Ca2IrNiO6 (P21/c)

The starting structure is Materials Project mp-1047142.

VASP relaxed the atoms and the lattice in PBE+U, with PBE PAW potentials (O, Ca_pv, Ni_pv, Ir), a 520 eV cutoff, Gaussian smearing of 0.05 eV, U = 6.2 eV on Ni d and 5×4×3 k-points along the computed cell's own vectors. r2SCAN was run once at that geometry, with no U, from the same starting spins. The spins are collinear and spin–orbit coupling is left out, so no moment has an orbital part. An atom's moment is the part within a sphere round it, so the atoms' moments needn't add up to the cell's. In a test, such moments on V to Ni lay typically 0.2 to 0.4 μB from measured ordered moments. In a test, a search of spin orders like the one below ended with antiparallel spins for three in four known antiferromagnets, and with parallel ones for seven in eight ferromagnets.

Computing times, on virtual CPUs of a shared Intel Xeon server
Method | k-points | Work | Runs | Total CPU time
PBE+U (VASP) | 5×4×3 | 1 cell of 20 atoms, relaxed | 19 | 13 h
r2SCAN (VASP) | 5×4×3 | 1 cell of 20 atoms, fixed geometry | 1 | 2.7 h
A total includes any relaxation, mostly from another method's geometry, and further runs for band edges, spin states, other properties or references, whose cells and meshes can differ.

The PBE+U formation energy is against the pure elements, each relaxed by the same method but with no U on Ni. It includes the fitted corrections of Wang et al. (2021) that the Materials Project uses: −0.687 eV for each O and −2.541 eV for each Ni. In a test on known compounds, such values lay typically 0.05 eV per atom from measured enthalpies, and over 0.18 in one case of ten. It doesn't show whether the crystal is stable against other compounds.

Net spin moment of the 20-atom cell: PBE+U gives 0.00 μB, r2SCAN gives 0.99 μB
Formation energy: PBE+U gives −2.135 eV/atom
Volume: PBE+U gives 11.71 Å³ per atom

In PBE+U the state given has antiparallel spins that cancel, and a gap at the computed k-points. Its spins started with sizes of 1 μB on Ni. The crystal was first relaxed from a start with parallel spins, and one other pattern of signs was then tried at that geometry. That lay 18 meV per atom of Ni below the first state, so it was relaxed in its turn and was taken further. The first had parallel spins, with a net moment of 4.51 μB for this cell. An order that wasn't tried may lie lower. While the symmetry was kept, the lowest of these states had partly filled d levels and no gap. So it was relaxed again with no symmetry, which lets the d orbitals fill otherwise. That lowered it by 21 meV per atom, and gave the structure and values here. The orders weren't compared again. Any distortions of under 0.02 Å were then averaged out. r2SCAN reached another spin state than PBE+U did.

The crystal is monoclinic (P21/c). Its 20-atom cell in POSCAR format:
Ca2IrNiO6
1.0
5.3957 0 0.0012
0 5.619 0
-5.3676 0 7.7264
O Ca Ni Ir
12 4 2 2
Direct
0.646 0.4685 0.7424
0.8428 0.1896 0.0468
0.261 0.2084 0.4467
0.7376 0.7084 0.0514
0.1558 0.6896 0.4512
0.3527 0.9685 0.7556
0.646 0.0286 0.2424
0.8428 0.3076 0.5468
0.261 0.2888 0.9467
0.1558 0.8076 0.9512
0.7376 0.7888 0.5514
0.3527 0.5286 0.2556
0.2323 0.937 0.2471
0.7664 0.437 0.2509
0.2323 0.5602 0.7471
0.7664 0.0602 0.7509
0.9993 0.4986 0.999
0.9993 0.9986 0.499
0.4993 0.4986 0.499
0.4993 0.9986 0.999

Spin moments in μB, in the same order of atoms:
PBE+U: 0.16 −0.14 0.14 −0.14 0.14 −0.16 −0.16 0.14 −0.14 −0.14 0.14 0.16 0.00 0.00 0.00 0.00 1.76 −1.76 1.39 −1.39
r2SCAN: −0.01 0.08 0.05 0.03 −0.08 0.10 0.10 −0.08 0.03 0.08 0.05 −0.01 0.01 0.00 0.00 0.01 1.59 −1.57 0.00 0.52